Relaxed structures: Cs2GeBr3Cl2I

In Cs2GeBr3Cl2I, every Cs atom was replaced by Na, K, Rb or Tl. Each began in the structure of Cs2GeBr3Cl2I, and the atoms and the lattice relaxed within its symmetry.

Cs2GeBr3Cl2I (Cm), relaxed in PBEsol (VASP):
{"group": "Cm", "cell": {"a": 10.439, "b": 10.831, "c": 7.499, "beta": 133.67}, "sites": [["Br", "2a", 0.4803, 0.5, 0.4581], ["Br", "4b", 0.2487, 0.269, 0.9959], ["Cl", "2a", 0.0339, 0.5, 0.5664], ["Cl", "2a", 0.4676, 0.5, 0.9923], ["Cs", "4b", 0.249, 0.25, 0.4989], ["Ge", "2a", 0.2487, 0.5, 0.9941], ["I", "2a", 0.4898, 0, 0.9995]]}

Tl2GeBr3Cl2I (Cm), held on the lattice of Cs2GeBr3Cl2I, relaxed in PBEsol (VASP):
{"group": "Cm", "cell": {"a": 10.439, "b": 10.831, "c": 7.499, "beta": 133.67}, "sites": [["Br", "2a", 0.0034, 0, 0.4233], ["Br", "4b", 0.236, 0.2685, 0.9698], ["Cl", "2a", 0.4136, 0.5, 0.8884], ["Cl", "2a", 0.4852, 0, 0.5458], ["Ge", "2a", 0.2362, 0.5, 0.964], ["I", "2a", 0.021, 0.5, 0.0531], ["Tl", "4b", 0.2921, 0.2276, 0.5929]]}
